Crystal record: Ca3Mg3Ge2O2 (Fmm2)

This crystal was derived from Ca3SiO (Imma) by replacing Si by Ge, then replacing 50% of the Ca by Mg in an ordered pattern.

Our DFT code relaxed the cell in r2SCAN, with our DFT code's soft PAW datasets, plane waves to 500 eV, Gaussian smearing of 0.1 eV. A copy was also relaxed with PBEsol (our DFT code) and the machine-learned potential MACE-MPA-0.

Computing times, on virtual CPUs of a shared AMD EPYC server
Method | k-points | One run
r2SCAN (our DFT code) | 6×6×6 | 83 s on 1 CPU
PBEsol (our DFT code) | 6×6×6 | 82 s on 1 CPU
TPSS (VASP) | 6×6×6 | not given
HSE06 (our DFT code) | 6×6×6 | 89 s on 6 CPUs
HISS (our DFT code) | 6×6×6 | 81 s on 6 CPUs
MACE-MPA-0 | n/a | under 1 s on 1 CPU
One run is the wall time to compute the 10-atom cell from scratch, at fixed geometry with those k-points, plus any analysis of its bands, orbitals and charges, which differs between methods.

The density of states is a broadened average over interpolated bands, and can be 20% or more from the value at the Fermi level itself.

Property | r2SCAN | PBEsol | MACE-MPA-0
Formation energy (eV/atom) | −1.444 | −1.368 | −1.380
Volume per atom (Å³) | 17.99 | 17.74 | 18.80
Bulk modulus (GPa) | n/a | 66 | 59
Density of states within 0.4 eV of E_F (states/eV per atom) | 0.07 | 0.11 | n/a
Shear modulus (GPa) | n/a | 48 | 32
Debye temperature from elasticity (K) | n/a | 470 | 390

It has no band gap in r2SCAN. It has none in HSE06 either.

At 0 K, r2SCAN finds no imaginary vibration at the zone centre. Its r2SCAN energy of mixing from Ca3GeO and Mg3GeO in the Imma structure is +26 meV/atom.

data_Ca3Mg3Ge2O2
_symmetry_space_group_name_H-M 'Fmm2'
_symmetry_Int_Tables_number 42
_cell_length_a 8.959
_cell_length_b 9.265
_cell_length_c 8.671
_cell_angle_alpha 90
_cell_angle_beta 90
_cell_angle_gamma 90
loop_
_atom_site_label
_atom_site_fract_x
_atom_site_fract_y
_atom_site_fract_z
O1 0.2357 0 0.2462
Ge1 0 0.2608 0.494
Mg1 0 0 0.3009
Ca1 0 0 0.7058
Ca2 0.25 0.25 0.2517
Mg2 0.1918 0 0.0048